Relaxed structures: Ti

Films of Ti with (10-11) faces were cut to different thicknesses. Each has the bulk's composition, and bare surfaces. The in-plane lattice was held at the bulk's, and all atoms relaxed.

The (10-11) surface of Ti (P63/mmc), 6.6 Å film, relaxed in r2SCAN:
6
Lattice="2.9357 0 0 -1.4678 5.289 0 0 0 17.7666" pbc="T T F"
Ti 0 1.812 6.549
Ti 0 4.763 6.964
Ti 1.468 3.015 8.639
Ti 0 0.65 9.128
Ti 0 4.191 10.803
Ti 1.468 1.853 11.218

The (10-11) surface of Ti (P63/mmc), 6.6 Å film, relaxed in PBEsol:
6
Lattice="2.9023 0 0 -1.4511 5.2295 0 0 0 17.7666" pbc="T T F"
Ti 0 1.836 6.579
Ti 0 4.725 6.989
Ti 1.451 2.983 8.641
Ti 0 0.641 9.126
Ti 0 4.129 10.777
Ti 1.451 1.788 11.187

The (10-11) surface of Ti (P63/mmc), 11.0 Å film, relaxed in r2SCAN:
10
Lattice="2.9357 0 0 -1.4678 5.289 0 0 0 22.1666" pbc="T T F"
Ti 0 1.832 6.532
Ti 0 4.752 6.918
Ti 1.468 3.007 8.649
Ti 0 0.588 9.042
Ti 0 4.28 10.903
Ti 1.468 1.829 11.264
Ti 0 0.232 13.125
Ti 0 3.102 13.518
Ti 1.468 1.356 15.248
Ti 1.468 4.276 15.635

The (10-11) surface of Ti (P63/mmc), 11.0 Å film, relaxed in PBEsol:
10
Lattice="2.9023 0 0 -1.4511 5.2295 0 0 0 22.1666" pbc="T T F"
Ti 0 1.866 6.594
Ti 0 4.715 6.966
Ti 1.451 2.98 8.671
Ti 0 0.585 9.053
Ti 0 4.229 10.913
Ti 1.451 1.811 11.254
Ti 0 0.226 13.113
Ti 0 3.059 13.496
Ti 1.451 1.325 15.2
Ti 1.451 4.173 15.573

The (10-11) surface of Ti (P63/mmc), 15.4 Å film, relaxed in r2SCAN:
14
Lattice="2.9357 0 0 -1.4678 5.289 0 0 0 26.5666" pbc="T T F"
Ti 0 1.829 6.499
Ti 0 4.756 6.893
Ti 1.468 3.008 8.618
Ti 0 0.592 9.013
Ti 0 4.28 10.873
Ti 1.468 1.837 11.239
Ti 0 0.206 13.096
Ti 0 3.057 13.471
Ti 1.468 1.426 15.328
Ti 1.468 4.272 15.694
Ti 0 2.671 17.553
Ti 1.468 0.255 17.949
Ti 1.468 3.796 19.673
Ti 0 1.434 20.067

The (10-11) surface of Ti (P63/mmc), 15.4 Å film, relaxed in PBEsol:
14
Lattice="2.9023 0 0 -1.4511 5.2295 0 0 0 26.5666" pbc="T T F"
Ti 0 1.865 6.586
Ti 0 4.714 6.959
Ti 1.451 2.983 8.667
Ti 0 0.585 9.039
Ti 0 4.234 10.905
Ti 1.451 1.818 11.254
Ti 0 0.205 13.098
Ti 0 3.021 13.468
Ti 1.451 1.408 15.313
Ti 1.451 4.222 15.661
Ti 0 2.641 17.527
Ti 1.451 0.244 17.899
Ti 1.451 3.742 19.607
Ti 0 1.361 19.98

The (10-11) surface of Ti (P63/mmc), 19.8 Å film, relaxed in r2SCAN:
18
Lattice="2.9357 0 0 -1.4678 5.289 0 0 0 30.9666" pbc="T T F"
Ti 0 1.825 6.47
Ti 0 4.75 6.862
Ti 1.468 3.003 8.586
Ti 0 0.586 8.981
Ti 0 4.276 10.842
Ti 1.468 1.831 11.207
Ti 0 0.208 13.066
Ti 0 3.057 13.438
Ti 1.468 1.429 15.3
Ti 1.468 4.277 15.667
Ti 0 2.649 17.528
Ti 1.468 0.209 17.9
Ti 1.468 3.876 19.76
Ti 0 1.43 20.125
Ti 0 5.12 21.985
Ti 1.468 2.704 22.38
Ti 0 0.956 24.105
Ti 0 3.881 24.497

The (10-11) surface of Ti (P63/mmc), 19.8 Å film, relaxed in PBEsol:
18
Lattice="2.9023 0 0 -1.4511 5.2295 0 0 0 30.9666" pbc="T T F"
Ti 0 1.857 6.582
Ti 0 4.708 6.958
Ti 1.451 2.976 8.662
Ti 0 0.579 9.038
Ti 0 4.23 10.9
Ti 1.451 1.812 11.251
Ti 0 0.207 13.094
Ti 0 3.022 13.462
Ti 1.451 1.414 15.304
Ti 1.451 4.228 15.663
Ti 0 2.621 17.505
Ti 1.451 0.206 17.872
Ti 1.451 3.83 19.715
Ti 0 1.413 20.066
Ti 0 5.063 21.929
Ti 1.451 2.666 22.305
Ti 0 0.934 24.009
Ti 0 3.785 24.385
